Computed properties of Pt2NiSi6 (P-3m1)

Pt2NiSi6 was built from Co2NiSi6 (P-3m1; itself made from CoSi2 by substitution) by replacing Co by Pt.

The geometry is from PBE (GPAW, 650 eV cutoff) under symmetry constraints. Values from the machine-learned potential PET-OMat-S and LDA (VASP) follow a separate relaxation.

Computing times, on virtual CPUs of a shared server
Method | k-points | One run
PBE (GPAW) | 10×10×4 | 93 s on 4 CPUs
LDA (VASP) | 10×10×4 | not given
LAK (VASP) | 10×10×4 | not given
PET-OMat-S | n/a | under 1 s on 1 CPU
One run is the wall time to compute the 9-atom cell from scratch, at fixed geometry with those k-points, plus any analysis of its bands, orbitals and charges, which differs between methods.

The density of states is a broadened average over interpolated bands, and can be 20% or more from the value at the Fermi level itself. The properties listed below are for a state with no moment on Ni.

data_Pt2NiSi6
_symmetry_space_group_name_H-M 'P-3m1'
_symmetry_Int_Tables_number 164
_cell_length_a 4.049
_cell_length_b 4.049
_cell_length_c 9.856
_cell_angle_alpha 90
_cell_angle_beta 90
_cell_angle_gamma 120
loop_
_atom_site_label
_atom_site_fract_x
_atom_site_fract_y
_atom_site_fract_z
Si1 0.6667 0.3333 0.0704
Si2 0 0 0.2365
Si3 0.3333 0.6667 0.4153
Pt1 0.6667 0.3333 0.3295
Ni1 0 0 0

Property | Method and value
Formation energy (eV/atom) | PBE gives −0.364, PET-OMat-S gives −0.381, LDA gives −0.464
Volume per atom (Å³) | PBE gives 15.55, PET-OMat-S gives 15.48, LDA gives 14.88
Density of states at E_F (states/eV per atom) | PBE gives 0.31, LDA gives 0.29

It has no band gap in PBE.

At 0 K, PET-OMat-S finds almost no stiffness against one strain.